Relaxed structures: Ag4In5

Films of Ag4In5 with (100) faces were cut to different thicknesses. Each has the bulk's composition, and bare surfaces. The in-plane lattice was held at the bulk's, and all atoms relaxed.

The (100) surface of Ag4In5 (C2/m), 5.0 Å film, relaxed in PBEsol (our DFT code):
9
Lattice="11.7013 0 0 0 3.2792 0 0 0 17.8179" pbc="T T F"
In 3.296 0 6.56
Ag 8.314 0 7.675
In 5.91 1.64 7.862
Ag 11.053 0 8.378
In 1.693 1.64 8.909
Ag 4.035 0 9.44
In 9.178 1.64 9.956
Ag 6.774 0 10.143
In 0.09 0 11.258

The (100) surface of Ag4In5 (C2/m), 5.0 Å film, relaxed in r2SCAN (VASP):
9
Lattice="11.8727 0 0 0 3.305 0 0 0 17.8179" pbc="T T F"
In 3.307 0 6.544
Ag 8.436 0 7.665
In 5.998 1.653 7.838
Ag 11.201 0 8.384
In 1.718 1.653 8.909
Ag 4.107 0 9.434
In 9.311 1.653 9.98
Ag 6.873 0 10.153
In 0.129 0 11.274

The (100) surface of Ag4In5 (C2/m), 10.0 Å film, relaxed in PBEsol (our DFT code):
18
Lattice="11.7013 0 0 0 3.2792 0 0 0 22.8308" pbc="T T F"
In 3.247 0 6.406
Ag 7.826 0 7.896
In 5.518 1.64 8.041
In 1.114 1.64 8.192
Ag 10.64 0 9.273
Ag 3.485 0 9.392
In 8.431 1.64 10.065
Ag 6.116 0 10.837
In 1.168 0 11.098
In 3.912 1.64 11.732
Ag 10.665 1.64 11.994
In 8.35 0 12.766
Ag 1.594 1.64 13.439
Ag 6.141 1.64 13.558
In 3.966 0 14.639
In 11.263 0 14.79
Ag 8.955 1.64 14.935
In 1.833 1.64 16.425

The (100) surface of Ag4In5 (C2/m), 15.0 Å film, relaxed in PBEsol (our DFT code):
27
Lattice="11.7013 0 0 0 3.2792 0 0 0 27.8438" pbc="T T F"
In 3.66 0 6.37
In 5.995 1.64 7.713
Ag 8.34 0 7.939
In 1.62 1.64 8.276
Ag 11.058 0 8.689
Ag 3.767 0 9.413
Ag 6.583 0 10.161
In 9.2 1.64 10.166
In 1.047 0 11.166
In 4.665 1.64 11.572
In 7.638 0 12.755
Ag 10.134 1.64 12.753
Ag 1.085 1.64 13.535
In 3.386 0 13.922
Ag 5.688 1.64 14.309
In 10.836 0 15.089
Ag 8.34 1.64 15.091
In 2.108 1.64 16.272
In 5.726 0 16.678
Ag 0.19 0 17.683
In 9.274 1.64 17.678
Ag 3.006 0 18.431
Ag 7.416 0 19.154
In 5.153 1.64 19.567
Ag 10.134 0 19.905
In 0.778 1.64 20.131
In 3.113 0 21.474

The (100) surface of Ag4In5 (C2/m), 15.0 Å film, relaxed in r2SCAN (VASP):
27
Lattice="11.8727 0 0 0 3.305 0 0 0 27.8438" pbc="T T F"
In 3.739 0 6.293
In 6.114 1.653 7.598
Ag 8.47 0 7.897
In 1.649 1.653 8.177
Ag 11.233 0 8.654
Ag 3.821 0 9.378
Ag 6.666 0 10.108
In 9.347 1.653 10.138
In 1.183 0 11.109
In 4.758 1.653 11.569
In 7.732 0 12.73
Ag 10.263 1.653 12.756
Ag 1.086 1.653 13.494
In 3.436 0 13.922
Ag 5.786 1.653 14.35
In 11.013 0 15.113
Ag 8.482 1.653 15.088
In 2.114 1.653 16.274
In 5.689 0 16.735
Ag 0.206 0 17.736
In 9.398 1.653 17.705
Ag 3.051 0 18.466
Ag 7.512 0 19.19
In 5.224 1.653 19.667
Ag 10.274 0 19.947
In 0.759 1.653 20.246
In 3.133 0 21.551
